Relaxed structures: Ba2Cu3S5

In Ba2Cu3S5, every Cu atom was replaced by Co, Ni or Zn. Each began in the structure of Ba2Cu3S5, and the atoms and the lattice relaxed within its symmetry.

Ba2Cu3S5 (Cmmm), relaxed in r2SCAN (our DFT code):
{"group": "Cmmm", "cell": {"a": 4.63, "b": 23.789, "c": 4.355}, "sites": [["Ba", "4i", 0, 0.102, 0], ["Cu", "2c", 0, 0.5, 0.5], ["Cu", "4j", 0, 0.3031, 0.5], ["S", "2d", 0, 0, 0.5], ["S", "4j", 0, 0.2099, 0.5], ["S", "4j", 0, 0.3967, 0.5]]}

Ba2Cu3S5 (Cmmm), relaxed in OFR2 (VASP):
{"group": "Cmmm", "cell": {"a": 4.609, "b": 23.517, "c": 4.274}, "sites": [["Ba", "4i", 0, 0.102, 0], ["Cu", "2c", 0, 0.5, 0.5], ["Cu", "4j", 0, 0.3034, 0.5], ["S", "2d", 0, 0, 0.5], ["S", "4j", 0, 0.2093, 0.5], ["S", "4j", 0, 0.3978, 0.5]]}

Ba2Co3S5 (Cmmm), spin-polarized, not the ground state, unstable to distortion according to a learned potential, relaxed in PBEsol (our DFT code) (doubtful: it relaxed to a cell whose proportions differ from the given one's by over 8%):
{"group": "Cmmm", "cell": {"a": 4.373, "b": 22.602, "c": 4.426}, "sites": [["Ba", "4i", 0, 0.1043, 0], ["Co", "2c", 0, 0.5, 0.5], ["Co", "4j", 0, 0.3086, 0.5], ["S", "2d", 0, 0, 0.5], ["S", "4j", 0, 0.212, 0.5], ["S", "4j", 0, 0.4028, 0.5]]}

Ba2Co3S5 (Cmmm), spin-polarized, not the ground state, unstable to distortion according to a learned potential, relaxed in HSE06 (our DFT code):
{"group": "Cmmm", "cell": {"a": 4.696, "b": 24.577, "c": 4.283}, "sites": [["Ba", "4i", 0, 0.0971, 0], ["Co", "2c", 0, 0.5, 0.5], ["Co", "4j", 0, 0.3018, 0.5], ["S", "2d", 0, 0, 0.5], ["S", "4j", 0, 0.2092, 0.5], ["S", "4j", 0, 0.3943, 0.5]]}

Ba2Ni3S5 (Cmmm), spin-polarized, unstable to distortion according to a learned potential, relaxed in PBEsol (our DFT code):
{"group": "Cmmm", "cell": {"a": 4.429, "b": 22.621, "c": 4.383}, "sites": [["Ba", "4i", 0, 0.1024, 0], ["Ni", "2c", 0, 0.5, 0.5], ["Ni", "4j", 0, 0.3068, 0.5], ["S", "2d", 0, 0, 0.5], ["S", "4j", 0, 0.2117, 0.5], ["S", "4j", 0, 0.4025, 0.5]]}

Ba2Ni3S5 (Cmmm), spin-polarized, unstable to distortion according to a learned potential, relaxed in HSE06 (our DFT code):
{"group": "Cmmm", "cell": {"a": 4.486, "b": 24.302, "c": 4.366}, "sites": [["Ba", "4i", 0, 0.1026, 0], ["Ni", "2c", 0, 0.5, 0.5], ["Ni", "4j", 0, 0.3019, 0.5], ["S", "2d", 0, 0, 0.5], ["S", "4j", 0, 0.2112, 0.5], ["S", "4j", 0, 0.3949, 0.5]]}

Ba2Zn3S5 (Cmmm), unstable to distortion according to a learned potential, relaxed in PBEsol (our DFT code):
{"group": "Cmmm", "cell": {"a": 4.898, "b": 23.892, "c": 4.153}, "sites": [["Ba", "4i", 0, 0.102, 0], ["S", "2d", 0, 0, 0.5], ["S", "4j", 0, 0.2047, 0.5], ["S", "4j", 0, 0.3993, 0.5], ["Zn", "2c", 0, 0.5, 0.5], ["Zn", "4j", 0, 0.3003, 0.5]]}

Ba2Zn3S5 (Cmmm), unstable to distortion according to a learned potential, relaxed in OFR2 (VASP):
{"group": "Cmmm", "cell": {"a": 4.922, "b": 23.946, "c": 4.158}, "sites": [["Ba", "4i", 0, 0.102, 0], ["S", "2d", 0, 0, 0.5], ["S", "4j", 0, 0.2047, 0.5], ["S", "4j", 0, 0.3994, 0.5], ["Zn", "2c", 0, 0.5, 0.5], ["Zn", "4j", 0, 0.3002, 0.5]]}

Ba2Zn3S5 (Cmmm), unstable to distortion according to a learned potential, relaxed in HSE06 (our DFT code):
{"group": "Cmmm", "cell": {"a": 4.989, "b": 24.031, "c": 4.242}, "sites": [["Ba", "4i", 0, 0.1021, 0], ["S", "2d", 0, 0, 0.5], ["S", "4j", 0, 0.2044, 0.5], ["S", "4j", 0, 0.3997, 0.5], ["Zn", "2c", 0, 0.5, 0.5], ["Zn", "4j", 0, 0.2999, 0.5]]}
